Relaxed structures: In3AlAs3Sb

Hydrostatic pressure was applied to In3AlAs3Sb. The atoms and the lattice relaxed at each pressure.

In3AlAs3Sb (Pmm2), relaxed in HSE06 (our DFT code):
{"group": "Pmm2", "cell": {"a": 4.316, "b": 8.659, "c": 6.078}, "sites": [["Al", "1a", 0, 0, 0.0045], ["As", "1c", 0.5, 0, 0.221], ["As", "2g", 0, 0.2306, 0.761], ["In", "1b", 0, 0.5, 0.976], ["In", "2h", 0.5, 0.2288, 0.5079], ["Sb", "1d", 0.5, 0.5, 0.2608]]}

In3AlAs3Sb (Pmm2), relaxed in AM05 (VASP):
{"group": "Pmm2", "cell": {"a": 4.311, "b": 8.66, "c": 6.082}, "sites": [["Al", "1a", 0, 0, 0.0048], ["As", "1c", 0.5, 0, 0.2212], ["As", "2g", 0, 0.2309, 0.7609], ["In", "1b", 0, 0.5, 0.9751], ["In", "2h", 0.5, 0.2286, 0.5078], ["Sb", "1d", 0.5, 0.5, 0.2613]]}

In3AlAs3Sb (Pmm2), relaxed in N12-SX (VASP):
{"group": "Pmm2", "cell": {"a": 4.309, "b": 8.64, "c": 6.089}, "sites": [["Al", "1a", 0, 0, 0.0048], ["As", "1c", 0.5, 0, 0.2207], ["As", "2g", 0, 0.2302, 0.7609], ["In", "1b", 0, 0.5, 0.9753], ["In", "2h", 0.5, 0.2282, 0.5083], ["Sb", "1d", 0.5, 0.5, 0.2608]]}

In3AlAs3Sb (Pmm2), at 0.5 GPa, relaxed in HSE06 (our DFT code):
{"group": "Pmm2", "cell": {"a": 4.304, "b": 8.635, "c": 6.06}, "sites": [["Al", "1a", 0, 0, 0.0048], ["As", "1c", 0.5, 0, 0.2208], ["As", "2g", 0, 0.2305, 0.7611], ["In", "1b", 0, 0.5, 0.9756], ["In", "2h", 0.5, 0.2288, 0.5079], ["Sb", "1d", 0.5, 0.5, 0.2609]]}

In3AlAs3Sb (Pmm2), at 0.5 GPa, relaxed in PBEsol (our DFT code):
{"group": "Pmm2", "cell": {"a": 4.288, "b": 8.614, "c": 6.042}, "sites": [["Al", "1a", 0, 0, 0.0056], ["As", "1c", 0.5, 0, 0.2204], ["As", "2g", 0, 0.2304, 0.7613], ["In", "1b", 0, 0.5, 0.9739], ["In", "2h", 0.5, 0.2283, 0.5079], ["Sb", "1d", 0.5, 0.5, 0.2617]]}

In3AlAs3Sb (Pmm2), at 0.5 GPa, relaxed in r2SCAN (our DFT code):
{"group": "Pmm2", "cell": {"a": 4.304, "b": 8.641, "c": 6.059}, "sites": [["Al", "1a", 0, 0, 0.0051], ["As", "1c", 0.5, 0, 0.22], ["As", "2g", 0, 0.2299, 0.7615], ["In", "1b", 0, 0.5, 0.9748], ["In", "2h", 0.5, 0.2284, 0.508], ["Sb", "1d", 0.5, 0.5, 0.2612]]}

In3AlAs3Sb (Pmm2), at 0.5 GPa, relaxed in N12-SX (VASP):
{"group": "Pmm2", "cell": {"a": 4.297, "b": 8.617, "c": 6.072}, "sites": [["Al", "1a", 0, 0, 0.005], ["As", "1c", 0.5, 0, 0.2205], ["As", "2g", 0, 0.2301, 0.761], ["In", "1b", 0, 0.5, 0.9749], ["In", "2h", 0.5, 0.2282, 0.5083], ["Sb", "1d", 0.5, 0.5, 0.2609]]}

In3AlAs3Sb (Pmm2), at 0.5 GPa, relaxed in LDA (CP2K):
{"group": "Pmm2", "cell": {"a": 4.259, "b": 8.551, "c": 6.0}, "sites": [["Al", "1a", 0, 0, 0.0056], ["As", "1c", 0.5, 0, 0.22], ["As", "2g", 0, 0.2303, 0.7614], ["In", "1b", 0, 0.5, 0.9746], ["In", "2h", 0.5, 0.2287, 0.5077], ["Sb", "1d", 0.5, 0.5, 0.2614]]}

In3AlAs3Sb (Pmm2), at 1 GPa, relaxed in HSE06 (our DFT code):
{"group": "Pmm2", "cell": {"a": 4.292, "b": 8.612, "c": 6.043}, "sites": [["Al", "1a", 0, 0, 0.0051], ["As", "1c", 0.5, 0, 0.2206], ["As", "2g", 0, 0.2304, 0.7611], ["In", "1b", 0, 0.5, 0.9752], ["In", "2h", 0.5, 0.2287, 0.5079], ["Sb", "1d", 0.5, 0.5, 0.261]]}

In3AlAs3Sb (Pmm2), at 1 GPa, relaxed in PBEsol (our DFT code):
{"group": "Pmm2", "cell": {"a": 4.275, "b": 8.591, "c": 6.024}, "sites": [["Al", "1a", 0, 0, 0.0059], ["As", "1c", 0.5, 0, 0.2201], ["As", "2g", 0, 0.2304, 0.7614], ["In", "1b", 0, 0.5, 0.9735], ["In", "2h", 0.5, 0.2282, 0.508], ["Sb", "1d", 0.5, 0.5, 0.2618]]}

In3AlAs3Sb (Pmm2), at 1 GPa, relaxed in r2SCAN (our DFT code):
{"group": "Pmm2", "cell": {"a": 4.292, "b": 8.618, "c": 6.042}, "sites": [["Al", "1a", 0, 0, 0.0054], ["As", "1c", 0.5, 0, 0.2198], ["As", "2g", 0, 0.2298, 0.7616], ["In", "1b", 0, 0.5, 0.9745], ["In", "2h", 0.5, 0.2283, 0.508], ["Sb", "1d", 0.5, 0.5, 0.2613]]}

In3AlAs3Sb (Pmm2), at 1 GPa, relaxed in N12-SX (VASP):
{"group": "Pmm2", "cell": {"a": 4.286, "b": 8.595, "c": 6.055}, "sites": [["Al", "1a", 0, 0, 0.0053], ["As", "1c", 0.5, 0, 0.2203], ["As", "2g", 0, 0.23, 0.7611], ["In", "1b", 0, 0.5, 0.9746], ["In", "2h", 0.5, 0.2281, 0.5083], ["Sb", "1d", 0.5, 0.5, 0.261]]}

In3AlAs3Sb (Pmm2), at 1 GPa, relaxed in LDA (CP2K):
{"group": "Pmm2", "cell": {"a": 4.247, "b": 8.529, "c": 5.983}, "sites": [["Al", "1a", 0, 0, 0.0059], ["As", "1c", 0.5, 0, 0.2197], ["As", "2g", 0, 0.2302, 0.7616], ["In", "1b", 0, 0.5, 0.9743], ["In", "2h", 0.5, 0.2286, 0.5077], ["Sb", "1d", 0.5, 0.5, 0.2616]]}

In3AlAs3Sb (Pmm2), at 1.5 GPa, relaxed in HSE06 (our DFT code):
{"group": "Pmm2", "cell": {"a": 4.281, "b": 8.591, "c": 6.026}, "sites": [["Al", "1a", 0, 0, 0.0053], ["As", "1c", 0.5, 0, 0.2204], ["As", "2g", 0, 0.2303, 0.7612], ["In", "1b", 0, 0.5, 0.9749], ["In", "2h", 0.5, 0.2286, 0.508], ["Sb", "1d", 0.5, 0.5, 0.2611]]}

In3AlAs3Sb (Pmm2), at 1.5 GPa, relaxed in PBEsol (our DFT code):
{"group": "Pmm2", "cell": {"a": 4.264, "b": 8.568, "c": 6.007}, "sites": [["Al", "1a", 0, 0, 0.0061], ["As", "1c", 0.5, 0, 0.2199], ["As", "2g", 0, 0.2303, 0.7615], ["In", "1b", 0, 0.5, 0.9732], ["In", "2h", 0.5, 0.2281, 0.508], ["Sb", "1d", 0.5, 0.5, 0.2619]]}

In3AlAs3Sb (Pmm2), at 1.5 GPa, relaxed in r2SCAN (our DFT code):
{"group": "Pmm2", "cell": {"a": 4.281, "b": 8.596, "c": 6.025}, "sites": [["Al", "1a", 0, 0, 0.0056], ["As", "1c", 0.5, 0, 0.2196], ["As", "2g", 0, 0.2298, 0.7616], ["In", "1b", 0, 0.5, 0.9741], ["In", "2h", 0.5, 0.2282, 0.508], ["Sb", "1d", 0.5, 0.5, 0.2614]]}

In3AlAs3Sb (Pmm2), at 1.5 GPa, relaxed in N12-SX (VASP):
{"group": "Pmm2", "cell": {"a": 4.275, "b": 8.573, "c": 6.04}, "sites": [["Al", "1a", 0, 0, 0.0055], ["As", "1c", 0.5, 0, 0.2201], ["As", "2g", 0, 0.2299, 0.7612], ["In", "1b", 0, 0.5, 0.9742], ["In", "2h", 0.5, 0.2281, 0.5084], ["Sb", "1d", 0.5, 0.5, 0.2611]]}

In3AlAs3Sb (Pmm2), at 1.5 GPa, relaxed in LDA (CP2K):
{"group": "Pmm2", "cell": {"a": 4.236, "b": 8.507, "c": 5.966}, "sites": [["Al", "1a", 0, 0, 0.0061], ["As", "1c", 0.5, 0, 0.2195], ["As", "2g", 0, 0.2301, 0.7617], ["In", "1b", 0, 0.5, 0.974], ["In", "2h", 0.5, 0.2285, 0.5077], ["Sb", "1d", 0.5, 0.5, 0.2617]]}

In3AlAs3Sb (Pmm2), at 2 GPa, relaxed in HSE06 (our DFT code):
{"group": "Pmm2", "cell": {"a": 4.27, "b": 8.569, "c": 6.01}, "sites": [["Al", "1a", 0, 0, 0.0056], ["As", "1c", 0.5, 0, 0.2202], ["As", "2g", 0, 0.2302, 0.7613], ["In", "1b", 0, 0.5, 0.9745], ["In", "2h", 0.5, 0.2286, 0.508], ["Sb", "1d", 0.5, 0.5, 0.2612]]}

In3AlAs3Sb (Pmm2), at 2 GPa, relaxed in PBEsol (our DFT code):
{"group": "Pmm2", "cell": {"a": 4.253, "b": 8.547, "c": 5.99}, "sites": [["Al", "1a", 0, 0, 0.0063], ["As", "1c", 0.5, 0, 0.2197], ["As", "2g", 0, 0.2302, 0.7616], ["In", "1b", 0, 0.5, 0.9728], ["In", "2h", 0.5, 0.2281, 0.508], ["Sb", "1d", 0.5, 0.5, 0.262]]}

In3AlAs3Sb (Pmm2), at 2 GPa, relaxed in r2SCAN (our DFT code):
{"group": "Pmm2", "cell": {"a": 4.27, "b": 8.575, "c": 6.009}, "sites": [["Al", "1a", 0, 0, 0.0059], ["As", "1c", 0.5, 0, 0.2194], ["As", "2g", 0, 0.2297, 0.7617], ["In", "1b", 0, 0.5, 0.9737], ["In", "2h", 0.5, 0.2282, 0.508], ["Sb", "1d", 0.5, 0.5, 0.2615]]}

In3AlAs3Sb (Pmm2), at 2 GPa, relaxed in AM05 (VASP):
{"group": "Pmm2", "cell": {"a": 4.262, "b": 8.563, "c": 6.008}, "sites": [["Al", "1a", 0, 0, 0.0059], ["As", "1c", 0.5, 0, 0.2203], ["As", "2g", 0, 0.2305, 0.7613], ["In", "1b", 0, 0.5, 0.9736], ["In", "2h", 0.5, 0.2284, 0.508], ["Sb", "1d", 0.5, 0.5, 0.2617]]}

In3AlAs3Sb (Pmm2), at 2 GPa, relaxed in BEEF-vdW (VASP):
{"group": "Pmm2", "cell": {"a": 4.328, "b": 8.714, "c": 6.114}, "sites": [["Al", "1a", 0, 0, 0.0052], ["As", "1c", 0.5, 0, 0.2174], ["As", "2g", 0, 0.2289, 0.7625], ["In", "1b", 0, 0.5, 0.974], ["In", "2h", 0.5, 0.2273, 0.5075], ["Sb", "1d", 0.5, 0.5, 0.2632]]}

In3AlAs3Sb (Pmm2), at 2 GPa, relaxed in N12-SX (VASP):
{"group": "Pmm2", "cell": {"a": 4.263, "b": 8.55, "c": 6.024}, "sites": [["Al", "1a", 0, 0, 0.0058], ["As", "1c", 0.5, 0, 0.2199], ["As", "2g", 0, 0.2298, 0.7613], ["In", "1b", 0, 0.5, 0.9738], ["In", "2h", 0.5, 0.228, 0.5084], ["Sb", "1d", 0.5, 0.5, 0.2612]]}

In3AlAs3Sb (Pmm2), at 2 GPa, relaxed in LDA (CP2K):
{"group": "Pmm2", "cell": {"a": 4.226, "b": 8.487, "c": 5.949}, "sites": [["Al", "1a", 0, 0, 0.0063], ["As", "1c", 0.5, 0, 0.2192], ["As", "2g", 0, 0.23, 0.7618], ["In", "1b", 0, 0.5, 0.9737], ["In", "2h", 0.5, 0.2284, 0.5078], ["Sb", "1d", 0.5, 0.5, 0.2618]]}
